Relaxed structures: Mg2SSe

One point defect at a time was put into strained Mg2SSe: S vacancy; Se vacancy. The perfect cell has 72 atoms. Its lattice was held, and the atoms relaxed.

Mg2SSe (C2/m), under -2.4% of biaxial strain in the (11-20) plane ({110} on the underlying cubic axes), relaxed in PBEsol:
{"group": "C2/m", "cell": {"a": 6.354, "b": 3.815, "c": 6.357, "beta": 109.46}, "sites": [["Mg", "4i", 0.2477, 0.5, 0.24], ["S", "2a", 0, 0, 0], ["Se", "2d", 0, 0.5, 0.5]]}

A neutral S vacancy in Mg2SSe (C2/m), under -2.4% of biaxial strain in the (11-20) plane ({110} on the underlying cubic axes), 72-atom cell, relaxed in PBEsol:
{"group": "C2/m", "cell": {"a": 19.067, "b": 11.444, "c": 12.714, "beta": 109.49}, "sites": [["Mg", "4i", 0.0805, 0, 0.1935], ["Mg", "4i", 0.0825, 0.5, 0.4628], ["Mg", "4i", 0.083, 0.5, 0.9626], ["Mg", "4i", 0.0841, 0, 0.7041], ["Mg", "4i", 0.2483, 0, 0.6272], ["Mg", "4i", 0.25, 0.5, 0.8709], ["Mg", "8j", 0.0805, 0.1642, 0.9641], ["Mg", "8j", 0.0829, 0.1661, 0.4622], ["Mg", "8j", 0.0842, 0.3331, 0.7045], ["Mg", "8j", 0.0846, 0.3338, 0.2041], ["Mg", "8j", 0.2496, 0.3333, 0.1287], ["Mg", "8j", 0.2497, 0.334, 0.6295], ["S", "2c", 0, 0, 0.5], ["S", "4g", 0, 0.3336, 0], ["S", "4h", 0, 0.3325, 0.5], ["S", "4i", 0.1666, 0.5, 0.6668], ["S", "4i", 0.1675, 0.5, 0.167], ["S", "8j", 0.1663, 0.1663, 0.1659], ["S", "8j", 0.1666, 0.1666, 0.6669], ["Se", "4i", 0.0002, 0.5, 0.2501], ["Se", "4i", 0.1652, 0, 0.9177], ["Se", "4i", 0.1654, 0, 0.4135], ["Se", "8j", 0.0002, 0.166, 0.2484], ["Se", "8j", 0.1663, 0.3327, 0.9169], ["Se", "8j", 0.1668, 0.3334, 0.4168]]}

A neutral Se vacancy in Mg2SSe (C2/m), under -2.4% of biaxial strain in the (11-20) plane ({110} on the underlying cubic axes), 72-atom cell, relaxed in PBEsol:
{"group": "C2/m", "cell": {"a": 19.067, "b": 11.444, "c": 12.714, "beta": 109.49}, "sites": [["Mg", "4i", 0.0764, 0, 0.1974], ["Mg", "4i", 0.0831, 0, 0.7123], ["Mg", "4i", 0.0838, 0.5, 0.4543], ["Mg", "4i", 0.085, 0.5, 0.9541], ["Mg", "4i", 0.2478, 0.5, 0.8796], ["Mg", "4i", 0.25, 0.5, 0.3811], ["Mg", "8j", 0.0792, 0.1577, 0.9563], ["Mg", "8j", 0.0828, 0.3328, 0.7136], ["Mg", "8j", 0.0831, 0.334, 0.2126], ["Mg", "8j", 0.0847, 0.1655, 0.4534], ["Mg", "8j", 0.2484, 0.1653, 0.3789], ["Mg", "8j", 0.2489, 0.1679, 0.8808], ["S", "4i", 0.0002, 0.5, 0.2499], ["S", "4i", 0.1648, 0, 0.9173], ["S", "4i", 0.1656, 0, 0.414], ["S", "8j", 0.0001, 0.1652, 0.7519], ["S", "8j", 0.1662, 0.3327, 0.917], ["S", "8j", 0.1666, 0.3332, 0.4166], ["Se", "2c", 0, 0, 0.5], ["Se", "4g", 0, 0.3323, 0], ["Se", "4h", 0, 0.3319, 0.5], ["Se", "4i", 0.1665, 0.5, 0.6666], ["Se", "4i", 0.1677, 0.5, 0.1667], ["Se", "8j", 0.1653, 0.1649, 0.165], ["Se", "8j", 0.1674, 0.1674, 0.6673]]}
